Relaxed structures: Cd4Zn3S5Te2

One point defect at a time was put into Cd4Zn3S5Te2: S vacancy (site 1 of 5); S vacancy (site 3 of 5); Cu interstitial. The perfect cell has 42 atoms. Its lattice was held, and the atoms relaxed.

Cd4Zn3S5Te2 (R3m), relaxed in PBEsol:
{"group": "R3m", "cell": {"a": 4.08, "c": 71.814}, "sites": [["Cd", "3a", 0, 0, 0.1418], ["Cd", "3a", 0, 0, 0.4278], ["Cd", "3a", 0, 0, 0.7142], ["Cd", "3a", 0, 0, 0.8663], ["S", "3a", 0, 0, 0.3167], ["S", "3a", 0, 0, 0.4627], ["S", "3a", 0, 0, 0.6088], ["S", "3a", 0, 0, 0.7488], ["S", "3a", 0, 0, 0.901], ["Te", "3a", 0, 0, 0.0286], ["Te", "3a", 0, 0, 0.1805], ["Zn", "3a", 0, 0, 0.2844], ["Zn", "3a", 0, 0, 0.5765], ["Zn", "3a", 0, 0, 0.9921]]}

Cd4Zn3S5Te2 (R3m), relaxed in r2SCAN+D4:
{"group": "R3m", "cell": {"a": 4.1, "c": 72.091}, "sites": [["Cd", "3a", 0, 0, 0.1419], ["Cd", "3a", 0, 0, 0.4277], ["Cd", "3a", 0, 0, 0.714], ["Cd", "3a", 0, 0, 0.8663], ["S", "3a", 0, 0, 0.3167], ["S", "3a", 0, 0, 0.4627], ["S", "3a", 0, 0, 0.6089], ["S", "3a", 0, 0, 0.7487], ["S", "3a", 0, 0, 0.9011], ["Te", "3a", 0, 0, 0.0285], ["Te", "3a", 0, 0, 0.1806], ["Zn", "3a", 0, 0, 0.2844], ["Zn", "3a", 0, 0, 0.5766], ["Zn", "3a", 0, 0, 0.9922]]}

A neutral S vacancy (site 1 of 5) in Cd4Zn3S5Te2 (R3m), 42-atom cell, relaxed in r2SCAN:
41
Lattice="0 -7.1351 0 -6.1792 -3.5676 0 2.0597 -1.1892 -24.1027" pbc="T T T"
Zn -2.06 -8.287 -23.706
Zn -4.087 -4.775 -23.706
Zn -0.033 -4.775 -23.706
S -4.139 -7.146 -23.01
S 0.019 -7.146 -23.01
S -2.06 -3.545 -23.01
Zn -4.126 -7.139 -20.656
Zn 0.007 -7.139 -20.656
Zn -2.06 -3.56 -20.656
S -4.12 -9.514 -19.954
S -2.061 -5.945 -19.968
S 0.001 -2.378 -19.954
Zn -4.12 -9.516 -17.603
Zn -2.062 -5.945 -17.613
Zn 0.002 -2.377 -17.603
S -2.06 -8.323 -16.911
S -4.119 -4.757 -16.897
S -0.001 -4.757 -16.911
Cd -2.06 -8.323 -14.365
Cd -0.001 -4.757 -14.365
Cd -4.118 -4.757 -14.343
Te -4.12 -7.144 -12.947
Te -0.007 -7.131 -12.948
Te -2.052 -3.562 -12.947
Cd -4.119 -7.161 -10.101
Cd -0.022 -7.123 -10.102
Cd -2.037 -3.555 -10.101
S -4.119 -9.557 -9.147
S -2.097 -5.925 -9.148
S 0.038 -2.357 -9.147
Cd -4.119 -9.77 -6.575
Cd -2.279 -5.819 -6.576
Cd 0.222 -2.25 -6.575
S -2.059 -8.325 -5.905
S 0.001 -4.757 -5.905
Cd -4.12 -4.757 -4.194
Cd -2.06 -8.324 -3.366
Cd 0 -4.757 -3.366
Te 0.178 -7.238 -2.266
Te -4.12 -6.929 -2.266
Te -2.238 -3.67 -2.266

A neutral S vacancy (site 1 of 5) in Cd4Zn3S5Te2 (R3m), 42-atom cell, relaxed in PBEsol:
41
Lattice="0 -7.0663 0 -6.1196 -3.5331 0 2.0399 -1.1777 -23.9381" pbc="T T T"
Zn -2.04 -8.207 -23.539
Zn -4.048 -4.729 -23.539
Zn -0.032 -4.729 -23.539
S -4.102 -7.079 -22.863
S 0.021 -7.079 -22.863
S -2.04 -3.508 -22.863
Zn -4.087 -7.071 -20.51
Zn 0.008 -7.071 -20.51
Zn -2.04 -3.525 -20.51
S -4.08 -9.423 -19.817
S -2.04 -5.888 -19.833
S 0.001 -2.355 -19.817
Zn -4.079 -9.425 -17.47
Zn -2.042 -5.887 -17.481
Zn 0.003 -2.354 -17.47
S -2.04 -8.243 -16.788
S -4.078 -4.712 -16.773
S -0.001 -4.712 -16.788
Cd -2.04 -8.242 -14.27
Cd -0.001 -4.712 -14.27
Cd -4.078 -4.712 -14.246
Te -4.08 -7.077 -12.849
Te -0.007 -7.062 -12.849
Te -2.031 -3.527 -12.849
Cd -4.08 -7.09 -10.029
Cd -0.021 -7.054 -10.029
Cd -2.019 -3.521 -10.029
S -4.08 -9.463 -9.081
S -2.075 -5.868 -9.081
S 0.035 -2.335 -9.081
Cd -4.08 -9.669 -6.534
Cd -2.255 -5.764 -6.534
Cd 0.214 -2.232 -6.534
S -2.04 -8.244 -5.85
S 0 -4.711 -5.85
Cd -4.08 -4.711 -4.264
Cd -2.04 -8.244 -3.332
Cd 0 -4.711 -3.332
Te -4.08 -6.818 -2.267
Te -5.905 -3.657 -2.267
Te -2.255 -3.657 -2.267

A neutral S vacancy (site 1 of 5) in Cd4Zn3S5Te2 (R3m), 42-atom cell, relaxed in r2SCAN+D4:
41
Lattice="0 -7.1008 0 -6.1495 -3.5504 0 2.0498 -1.1835 -24.0305" pbc="T T T"
Zn -2.05 -8.248 -23.635
Zn -4.069 -4.751 -23.634
Zn -0.031 -4.752 -23.635
S -4.12 -7.112 -22.943
S 0.019 -7.112 -22.943
S -2.05 -3.527 -22.943
Zn -4.107 -7.105 -20.594
Zn 0.007 -7.105 -20.594
Zn -2.05 -3.542 -20.594
S -4.1 -9.469 -19.897
S -2.051 -5.917 -19.911
S 0.001 -2.366 -19.897
Zn -2.052 -5.916 -17.56
Zn -4.1 -9.47 -17.55
Zn 0.002 -2.366 -17.55
S -2.05 -8.283 -16.863
S -0.001 -4.735 -16.863
S -4.099 -4.734 -16.849
Cd -2.05 -8.283 -14.325
Cd -4.098 -4.735 -14.302
Cd -0.001 -4.735 -14.325
Te -4.1 -7.111 -12.902
Te -0.007 -7.097 -12.903
Te -2.042 -3.545 -12.902
Cd -4.1 -7.129 -10.067
Cd -0.024 -7.087 -10.067
Cd -2.026 -3.536 -10.067
S -4.1 -9.513 -9.11
S -2.088 -5.895 -9.111
S 0.039 -2.344 -9.11
Cd -4.099 -9.752 -6.546
Cd -2.294 -5.777 -6.547
Cd 0.247 -2.225 -6.546
S -2.05 -8.285 -5.9
S 0 -4.734 -5.9
Cd -4.1 -4.734 -4.177
Cd -2.05 -8.284 -3.374
Cd 0 -4.734 -3.374
Te 0.176 -7.202 -2.258
Te -4.1 -6.898 -2.259
Te -2.226 -3.652 -2.259

A neutral S vacancy (site 3 of 5) in Cd4Zn3S5Te2 (R3m), 42-atom cell, relaxed in r2SCAN:
41
Lattice="0 -7.1351 0 -6.1792 -3.5676 0 2.0597 -1.1892 -24.1027" pbc="T T T"
Zn -2.154 -8.259 -23.513
Zn 1.951 -8.262 -23.526
Zn -0.104 -4.707 -23.513
S -4.22 -7.065 -22.842
S -0.117 -7.068 -22.801
S -2.171 -3.516 -22.842
Zn -4.218 -7.026 -20.526
Zn -0.21 -7.014 -20.462
Zn -2.204 -3.537 -20.526
S -4.259 -9.434 -19.857
S -0.138 -2.297 -19.857
S -2.233 -5.846 -19.692
Zn -4.23 -8.796 -17.672
Zn -0.677 -2.641 -17.672
Zn -2.327 -5.792 -17.266
S -2.185 -8.309 -16.786
S -0.076 -4.656 -16.786
Cd -3.722 -4.986 -15.212
Cd -2.017 -8.44 -14.169
Cd 0.122 -4.736 -14.169
Te 0.393 -7.362 -13.49
Te -3.982 -6.968 -13.022
Te -2.136 -3.771 -13.022
Cd 0.238 -7.273 -10.595
Cd -3.919 -7.252 -10.233
Cd -1.858 -3.683 -10.233
S -3.981 -9.651 -9.409
S -1.787 -6.103 -9.434
S 0.188 -2.429 -9.409
Cd -4.058 -9.581 -6.872
Cd -1.937 -6.017 -6.895
Cd 0.089 -2.398 -6.872
S -1.992 -8.383 -5.946
S -4.008 -4.821 -5.947
S 0.084 -4.786 -5.946
Cd -2.062 -8.328 -3.435
Cd -4.107 -4.764 -3.434
Cd 0.002 -4.753 -3.435
Te -0.005 -7.132 -2.055
Te -4.123 -7.134 -2.039
Te -2.062 -3.565 -2.039

A neutral S vacancy (site 3 of 5) in Cd4Zn3S5Te2 (R3m), 42-atom cell, relaxed in PBEsol:
41
Lattice="0 -7.0663 0 -6.1196 -3.5331 0 2.0399 -1.1777 -23.9381" pbc="T T T"
Zn -2.133 -8.182 -23.352
Zn 1.933 -8.182 -23.364
Zn -0.1 -4.661 -23.352
S -4.177 -6.999 -22.686
S -0.11 -7.003 -22.651
S -2.147 -3.482 -22.686
Zn -4.175 -6.969 -20.376
Zn -2.172 -3.499 -20.376
Zn -0.197 -6.952 -20.32
S -4.212 -9.348 -19.711
S -0.13 -2.278 -19.711
S -2.2 -5.796 -19.561
Zn -4.188 -8.718 -17.531
Zn -0.664 -2.613 -17.531
Zn -2.258 -5.762 -17.164
S -2.157 -8.21 -16.637
S -0.088 -4.627 -16.637
Cd -3.719 -4.919 -15.183
Cd -2.019 -8.338 -14.035
Cd 0.092 -4.682 -14.035
Te 0.399 -7.297 -13.389
Te -3.971 -6.836 -12.938
Te -2.185 -3.743 -12.938
Cd 0.237 -7.203 -10.513
Cd -3.881 -7.185 -10.172
Cd -1.838 -3.646 -10.172
S -3.94 -9.557 -9.35
S -1.771 -6.044 -9.378
S 0.187 -2.409 -9.35
Cd -1.919 -5.958 -6.857
Cd -4.018 -9.486 -6.831
Cd 0.087 -2.376 -6.831
S -1.973 -8.301 -5.912
S -3.969 -4.775 -5.917
S 0.083 -4.74 -5.912
Cd -2.032 -8.253 -3.423
Cd -4.057 -4.724 -3.425
Cd 0.011 -4.714 -3.423
Te -4.075 -7.07 -2.03
Te 0.006 -7.07 -2.046
Te -2.034 -3.535 -2.03

A neutral S vacancy (site 3 of 5) in Cd4Zn3S5Te2 (R3m), 42-atom cell, relaxed in r2SCAN+D4:
41
Lattice="0 -7.1008 0 -6.1495 -3.5504 0 2.0498 -1.1835 -24.0305" pbc="T T T"
Zn -2.142 -8.221 -23.438
Zn 1.942 -8.222 -23.45
Zn -0.101 -4.685 -23.438
S -4.196 -7.033 -22.769
S -2.157 -3.5 -22.769
S -0.113 -7.036 -22.729
Zn -4.194 -6.996 -20.459
Zn -2.188 -3.521 -20.459
Zn -0.201 -6.985 -20.395
S -4.233 -9.396 -19.792
S -0.129 -2.287 -19.792
S -2.216 -5.821 -19.634
Zn -4.206 -8.773 -17.608
Zn -0.655 -2.622 -17.608
Zn -2.317 -5.763 -17.218
S -2.168 -8.262 -16.732
S -0.078 -4.643 -16.732
Cd -3.733 -4.945 -15.194
Cd -2.023 -8.398 -14.127
Cd 0.112 -4.7 -14.127
Te 0.382 -7.321 -13.46
Te -3.971 -6.916 -12.983
Te -2.146 -3.754 -12.983
Cd 0.241 -7.24 -10.581
Cd -3.895 -7.223 -10.205
Cd -1.842 -3.666 -10.205
S -3.961 -9.611 -9.384
S -1.771 -6.079 -9.41
S 0.193 -2.415 -9.384
Cd -4.041 -9.535 -6.857
Cd -1.928 -5.988 -6.881
Cd 0.088 -2.384 -6.857
S -1.985 -8.343 -5.928
S -3.987 -4.799 -5.93
S 0.083 -4.761 -5.928
Cd -2.054 -8.287 -3.427
Cd -4.089 -4.74 -3.426
Cd 0.001 -4.729 -3.427
Te -4.105 -7.099 -2.026
Te -0.006 -7.097 -2.042
Te -2.053 -3.547 -2.026

A neutral Cu interstitial in Cd4Zn3S5Te2 (R3m), 42-atom cell, relaxed in r2SCAN:
43
Lattice="0 -7.1351 0 -6.1792 -3.5676 0 2.0597 -1.1892 -24.1027" pbc="T T T"
Zn -2.058 -8.324 -23.482
Zn -4.118 -4.756 -23.481
Zn 0.002 -4.756 -23.481
S -4.117 -7.135 -22.859
S 0.002 -7.135 -22.859
S -2.058 -3.567 -22.859
Zn -4.117 -7.134 -20.542
Zn 0.001 -7.135 -20.542
Zn -2.057 -3.567 -20.542
S -4.117 -9.513 -19.905
S -2.057 -5.945 -19.905
S 0.003 -2.378 -19.905
Zn -4.118 -9.513 -17.594
Zn -2.058 -5.944 -17.592
Zn 0.003 -2.378 -17.592
S -2.054 -8.321 -16.952
S -0.001 -4.754 -16.95
S -4.118 -4.76 -16.95
Cd -2.085 -8.339 -14.469
Cd 0.024 -4.773 -14.467
Cd -4.121 -4.727 -14.466
Te -4.119 -7.135 -12.997
Te -0.003 -7.137 -12.994
Te -2.059 -3.568 -12.996
Cu -4.119 -9.513 -11.688
Cd -0.059 -7.169 -10.107
Cd -4.12 -7.07 -10.111
Cd -2.004 -3.6 -10.11
S -4.121 -9.514 -9.311
S -2.062 -5.945 -9.234
S -0.001 -2.38 -9.234
Cd -4.123 -9.515 -6.679
Cd -2.063 -5.946 -6.68
Cd -0.002 -2.381 -6.68
S -2.065 -8.327 -5.847
S -4.123 -4.756 -5.844
S -0.001 -4.76 -5.844
Cd -2.062 -8.324 -3.338
Cd -4.121 -4.755 -3.333
Cd 0 -4.757 -3.333
Te -4.119 -7.135 -1.997
Te -0.003 -7.136 -1.997
Te -2.06 -3.566 -1.997

A neutral Cu interstitial in Cd4Zn3S5Te2 (R3m), 42-atom cell, relaxed in PBEsol:
43
Lattice="0 -7.0663 0 -6.1196 -3.5331 0 2.0399 -1.1777 -23.9381" pbc="T T T"
Zn -2.037 -8.244 -23.32
Zn -4.077 -4.711 -23.32
Zn 0.003 -4.711 -23.32
S -4.076 -7.066 -22.707
S 0.003 -7.066 -22.707
S -2.037 -3.533 -22.707
Zn -4.077 -7.065 -20.398
Zn 0.002 -7.066 -20.398
Zn -2.036 -3.533 -20.398
S -4.077 -9.421 -19.767
S -2.037 -5.888 -19.767
S 0.003 -2.355 -19.768
Zn -4.077 -9.421 -17.463
Zn -2.037 -5.888 -17.461
Zn 0.003 -2.355 -17.461
S -2.033 -8.241 -16.831
S -4.077 -4.715 -16.83
S -0.001 -4.708 -16.831
Cd -2.072 -8.263 -14.368
Cd -4.083 -4.676 -14.367
Cd 0.029 -4.73 -14.368
Te -4.081 -7.064 -12.9
Te -0.005 -7.068 -12.899
Te -2.039 -3.536 -12.901
Cu -4.082 -9.423 -11.59
Cd -0.05 -7.095 -10.043
Cd -4.082 -7.012 -10.046
Cd -1.995 -3.561 -10.046
S -4.082 -9.422 -9.226
S -2.043 -5.888 -9.182
S -0.002 -2.357 -9.182
Cd -2.042 -5.889 -6.651
Cd -0.002 -2.356 -6.651
Cd -4.083 -9.422 -6.618
S -2.039 -8.243 -5.81
S -4.082 -4.715 -5.809
S -0.006 -4.71 -5.809
Cd -2.04 -8.242 -3.325
Cd -4.082 -4.711 -3.324
Cd -0.003 -4.709 -3.324
Te -4.081 -7.066 -1.987
Te -0.001 -7.065 -1.987
Te -2.042 -3.531 -1.986

A neutral Cu interstitial in Cd4Zn3S5Te2 (R3m), 42-atom cell, relaxed in r2SCAN+D4:
43
Lattice="0 -7.1008 0 -6.1495 -3.5504 0 2.0498 -1.1835 -24.0305" pbc="T T T"
Zn -2.048 -8.284 -23.405
Zn -4.098 -4.734 -23.405
Zn 0.002 -4.734 -23.405
S -4.098 -7.101 -22.789
S 0.002 -7.101 -22.789
S -2.048 -3.55 -22.789
Zn -4.097 -7.1 -20.477
Zn 0.001 -7.101 -20.477
Zn -2.047 -3.55 -20.478
S -4.098 -9.468 -19.849
S -2.048 -5.917 -19.847
S 0.002 -2.367 -19.847
Zn -4.099 -9.468 -17.542
Zn -2.049 -5.916 -17.538
Zn 0.002 -2.367 -17.538
S -2.045 -8.282 -16.908
S -4.098 -4.737 -16.905
S -0.002 -4.732 -16.906
Cd -2.082 -8.301 -14.433
Cd 0.028 -4.753 -14.43
Cd -4.1 -4.699 -14.429
Te -4.101 -7.094 -12.956
Te -0.009 -7.106 -12.956
Te -2.043 -3.553 -12.955
Cu -4.102 -9.469 -11.656
Cd -0.059 -7.134 -10.081
Cd -4.101 -7.037 -10.084
Cd -1.996 -3.584 -10.084
S -4.101 -9.468 -9.276
S -2.052 -5.918 -9.205
S -0.002 -2.368 -9.205
Cd -4.101 -9.468 -6.664
Cd -2.051 -5.917 -6.662
Cd -0.001 -2.367 -6.663
S -2.053 -8.285 -5.826
S -4.101 -4.731 -5.825
S 0.001 -4.735 -5.825
Cd -2.052 -8.284 -3.327
Cd -4.101 -4.731 -3.326
Cd 0 -4.734 -3.326
Te -4.1 -7.099 -1.983
Te -0.002 -7.101 -1.983
Te -2.05 -3.55 -1.983
